Relaxed structures: RhPt5

The outermost plane of Pt on both faces of a (100) film of RhPt5 was replaced by Ni, Pd or Ir. The film has 30 atoms in its cell. They relaxed, at the in-plane lattice that an earlier step gave it.

A (100) film of RhPt5, about 10 Å thick, relaxed in PBEsol:
30
Lattice="11.7028 0 0 0 3.8938 0 0 0 20.7881" pbc="T T F"
Pt 1.937 0 6.558
Rh 5.851 0 6.591
Pt 9.766 0 6.558
Pt 0 1.947 6.562
Pt 3.896 1.947 6.559
Pt 7.806 1.947 6.559
Rh 0 0 8.448
Pt 5.851 1.947 8.437
Pt 3.922 0 8.452
Pt 7.781 0 8.452
Pt 1.93 1.947 8.46
Pt 9.773 1.947 8.46
Pt 1.939 0 10.394
Rh 5.851 0 10.394
Pt 9.764 0 10.394
Pt 0 1.947 10.394
Pt 3.933 1.947 10.394
Pt 7.77 1.947 10.394
Rh 0 0 12.34
Pt 3.922 0 12.336
Pt 7.781 0 12.336
Pt 1.93 1.947 12.328
Pt 9.773 1.947 12.328
Pt 5.851 1.947 12.351
Pt 1.937 0 14.23
Rh 5.851 0 14.197
Pt 9.766 0 14.23
Pt 0 1.947 14.226
Pt 3.896 1.947 14.229
Pt 7.806 1.947 14.229

A (100) film of RhPt5, about 10 Å thick, with Ni for the outermost Pt, spin-polarized, relaxed in PBEsol:
30
Lattice="11.7028 0 0 0 3.8938 0 0 0 20.6735" pbc="T T F"
Rh 5.851 0 6.608
Ni 1.935 0 6.757
Ni 9.768 0 6.757
Ni 0 1.947 6.753
Ni 3.94 1.947 6.755
Ni 7.763 1.947 6.755
Rh 0 0 8.322
Pt 1.931 1.947 8.327
Pt 9.772 1.947 8.327
Pt 3.891 0 8.371
Pt 7.812 0 8.371
Pt 5.851 1.947 8.403
Pt 1.914 0 10.337
Rh 5.851 0 10.337
Pt 9.789 0 10.337
Pt 0 1.947 10.337
Pt 3.893 1.947 10.337
Pt 7.809 1.947 10.337
Pt 3.891 0 12.302
Pt 7.812 0 12.302
Pt 1.931 1.947 12.347
Pt 5.851 1.947 12.271
Pt 9.772 1.947 12.347
Rh 0 0 12.351
Ni 1.935 0 13.917
Ni 9.768 0 13.917
Ni 0 1.947 13.92
Ni 3.94 1.947 13.918
Ni 7.763 1.947 13.918
Rh 5.851 0 14.066

A (100) film of RhPt5, about 10 Å thick, with Pd for the outermost Pt, relaxed in PBEsol:
30
Lattice="11.7028 0 0 0 3.8938 0 0 0 20.6735" pbc="T T F"
Pd 1.947 0 6.509
Pd 9.756 0 6.509
Pd 0 1.947 6.521
Pd 3.941 1.947 6.495
Pd 7.762 1.947 6.495
Rh 5.851 0 6.605
Rh 0 0 8.415
Pt 3.907 0 8.403
Pt 7.796 0 8.403
Pt 1.936 1.947 8.397
Pt 5.851 1.947 8.417
Pt 9.767 1.947 8.397
Pt 1.933 0 10.337
Rh 5.851 0 10.337
Pt 9.77 0 10.337
Pt 0 1.947 10.337
Pt 3.914 1.947 10.337
Pt 7.789 1.947 10.337
Rh 0 0 12.259
Pt 3.907 0 12.271
Pt 7.796 0 12.271
Pt 1.936 1.947 12.277
Pt 5.851 1.947 12.257
Pt 9.767 1.947 12.277
Rh 5.851 0 14.068
Pd 1.947 0 14.164
Pd 9.756 0 14.164
Pd 0 1.947 14.152
Pd 3.941 1.947 14.179
Pd 7.762 1.947 14.179

A (100) film of RhPt5, about 10 Å thick, with Ir for the outermost Pt, relaxed in PBEsol:
30
Lattice="11.7028 0 0 0 3.8938 0 0 0 20.6735" pbc="T T F"
Rh 5.851 0 6.484
Ir 1.963 0 6.558
Ir 9.74 0 6.558
Ir 0 1.947 6.567
Ir 3.827 1.947 6.55
Ir 7.875 1.947 6.55
Rh 0 0 8.297
Pt 5.851 1.947 8.31
Pt 3.934 0 8.362
Pt 7.769 0 8.362
Pt 1.919 1.947 8.372
Pt 9.783 1.947 8.372
Pt 1.928 0 10.337
Rh 5.851 0 10.337
Pt 9.775 0 10.337
Pt 0 1.947 10.337
Pt 3.938 1.947 10.337
Pt 7.765 1.947 10.337
Pt 3.934 0 12.311
Pt 7.769 0 12.311
Pt 1.919 1.947 12.301
Pt 9.783 1.947 12.301
Rh 0 0 12.376
Pt 5.851 1.947 12.364
Ir 1.963 0 14.116
Ir 9.74 0 14.116
Ir 0 1.947 14.107
Ir 3.827 1.947 14.123
Ir 7.875 1.947 14.123
Rh 5.851 0 14.189
